Crystal record: SrPd2Sn2 (P4/nmm)

The starting structure is a calculated one from the Open Quantum Materials Database.

r2SCAN: meta-GGA DFT (our DFT code), gave the structure
HSE06: hybrid DFT (our DFT code), relaxed for itself
PBEsol: plane-wave DFT (our DFT code), relaxed for itself
PET-MAD-S 1.6: machine-learned potential, relaxed for itself

Computing times, on virtual CPUs of a shared AMD EPYC server
Method | k-points | One run
r2SCAN (our DFT code) | 7×7×3 | 71 s on 1 CPU
r2SCAN (VASP) | 7×7×3 | not given
PBEsol (our DFT code) | 7×7×3 | 30 s on 1 CPU
MS2 (VASP) | 7×7×3 | not given
SCAN+rVV10 (VASP) | 7×7×3 | not given
HSE06 (our DFT code) | 7×7×3 | 61 s on 6 CPUs
HISS (our DFT code) | 7×7×3 | 55 s on 6 CPUs
PET-MAD-S 1.6 | n/a | under 1 s on 1 CPU
One run is the wall time to compute the 10-atom cell from scratch, at fixed geometry with those k-points, plus any analysis of its bands, orbitals and charges, which differs between methods.

A machine-learned potential finds that this structure, once disturbed, distorts and gains at least 6 meV per atom. HSE06 tends to make a metal's bands too wide and its moments too large, so a GGA is often nearer to measurement. The density of states is a broadened average over interpolated bands, and can be 20% or more from the value at the Fermi level itself.

The crystal is tetragonal (P4/nmm). Its primitive cell in fractional coordinates:
a, b, c = 4.667, 4.667, 10.689 Å; α, β, γ = 90°, 90°, 90°
Sr 0.5 0 0.2456
Sr 0 0.5 0.7544
Pd 0 0 0
Pd 0.5 0.5 0
Pd 0.5 0 0.6302
Pd 0 0.5 0.3698
Sn 0 0 0.5
Sn 0.5 0.5 0.5
Sn 0.5 0 0.8793
Sn 0 0.5 0.1207

Formation energy (eV/atom): r2SCAN gives −0.752, HSE06 gives −0.828, PBEsol gives −0.748, PET-MAD-S 1.6 gives −0.754
Volume per atom (Å³): r2SCAN gives 23.28, HSE06 gives 23.29, PBEsol gives 22.72, PET-MAD-S 1.6 gives 23.42
Density of states at E_F (states/eV per atom): r2SCAN gives 0.46, HSE06 gives 0.40, PBEsol gives 0.49
Highest phonon at Γ (cm⁻¹): PBEsol gives 190, PET-MAD-S 1.6 gives 179

It has no band gap in r2SCAN, and the states at the Fermi level are mainly Sn p and Pd d. It has none in HSE06 or HISS either.

At 0 K, PBEsol finds a vibration that is very soft or unstable.